Crystal record: PdCoSi2 (P4/mmm)

PdCoSi2 was built from RuCoSi2 (P4/mmm; itself made from CoSi by substitution) by replacing Ru by Pd.

VASP relaxed the cell in PBE, with PBE PAW potentials (Si, Co, Pd), a 450 eV cutoff, Gaussian smearing of 0.1 eV. That geometry also served for r2SCAN (VASP). A copy was also relaxed with the machine-learned potential MACE-MPA-0.

Computing times, on virtual CPUs of a shared server
Method | k-points | One run
PBE (VASP) | 12×12×6 | 54 s on 1 CPU
r2SCAN (VASP) | 12×12×6 | 6.5 min on 1 CPU
MACE-MPA-0 | n/a | under 1 s on 1 CPU
One run is the wall time to compute the 4-atom cell from scratch, at fixed geometry with those k-points, plus any analysis of its bands, orbitals and charges, which differs between methods.

A machine-learned potential finds that this structure, once disturbed, distorts and gains at least 90 meV per atom. The density of states is a broadened average over interpolated bands, and can be 20% or more from the value at the Fermi level itself. The properties listed below are for a state with no moment on Co. The Fermi velocity is from interpolated bands, which at times puts it 10 to 20% too low.

{"space_group": "P4/mmm (No. 123)", "abc_angstrom": [2.832, 2.832, 6.228], "angles": [90, 90, 90], "sites": [["Si", "2h", 0.5, 0.5, 0.2819], ["Co", "1b", 0, 0, 0.5], ["Pd", "1a", 0, 0, 0]]}

At 0 K, PBE finds no imaginary vibration at the zone centre, though MACE-MPA-0 finds it unstable, with imaginary vibration at the zone centre (down to 68i cm⁻¹).

Property | PBE | MACE-MPA-0 | r2SCAN
Formation energy (eV/atom) | −0.301 | −0.348 | n/a
Volume per atom (Å³) | 12.49 | 12.30 | n/a
Bulk modulus (GPa) | n/a | 246 | n/a
Density of states at E_F (states/eV per atom) | 0.71 | n/a | 0.63
Highest phonon at Γ (cm⁻¹) | 353 | 343 | n/a
Mean Fermi velocity (10⁵ m/s) | 4.1 | n/a | 4.4

It has no band gap in PBE, and the states at the Fermi level are mainly Co d.